Relaxed structures: PdSeS

Films of PdSeS were cut with (010) or (100) faces. Each has the bulk's composition, and bare surfaces. Indices refer to the conventional cell of the ordered crystal (Pca21). The in-plane lattice was held at the bulk's, and all atoms relaxed.

The (010) surface of PdSeS (Pca21), 11.4 Å film, relaxed in PBEsol (Quantum ESPRESSO):
24
Lattice="7.4728 0 0 0 5.7112 0 0 0 22.7493" pbc="T T F"
Se 6.631 3.816 6.646
Se 2.895 4.751 6.646
S 4.222 0.51 7.638
S 0.486 2.345 7.638
Pd 6.571 0.168 7.894
Pd 2.834 2.687 7.894
S 4.717 3.29 9.178
S 0.98 5.277 9.178
Pd 0.464 3.113 9.874
Pd 4.201 5.454 9.874
Se 7.286 0.883 10.609
Se 3.55 1.973 10.609
Se 7.286 3.739 12.14
Se 3.55 4.828 12.14
Pd 0.464 0.258 12.876
Pd 4.201 2.598 12.876
S 4.717 0.434 13.571
S 0.98 2.421 13.571
Pd 6.571 3.024 14.856
Pd 2.834 5.543 14.856
S 4.222 3.366 15.111
S 0.486 5.201 15.111
Se 6.631 0.96 16.103
Se 2.895 1.896 16.103

The (100) surface of PdSeS (Pca21), 11.5 Å film, relaxed in PBEsol (Quantum ESPRESSO):
24
Lattice="5.6126 0 0 0 7.4728 0 0 0 22.9697" pbc="T T F"
S 4.973 1.058 6.346
Se 2.124 2.92 6.339
Pd 1.431 0.737 7.236
Pd 4.314 3.134 7.262
Se 3.596 7.193 7.596
S 0.754 4.027 7.796
S 0.72 0.529 9.386
Se 3.526 3.041 9.524
Pd 4.19 7.431 9.964
Pd 1.303 3.756 10.064
Se 1.964 6.671 10.673
S 4.782 4.34 10.825
S 4.782 0.604 12.145
Se 1.964 2.935 12.297
Pd 1.303 0.019 12.906
Pd 4.19 3.695 13.005
Se 3.526 6.777 13.446
S 0.72 4.265 13.583
S 0.754 0.29 15.174
Se 3.596 3.457 15.374
Pd 1.431 4.474 15.733
Pd 4.314 6.87 15.708
S 4.973 4.795 16.623
Se 2.124 6.656 16.631
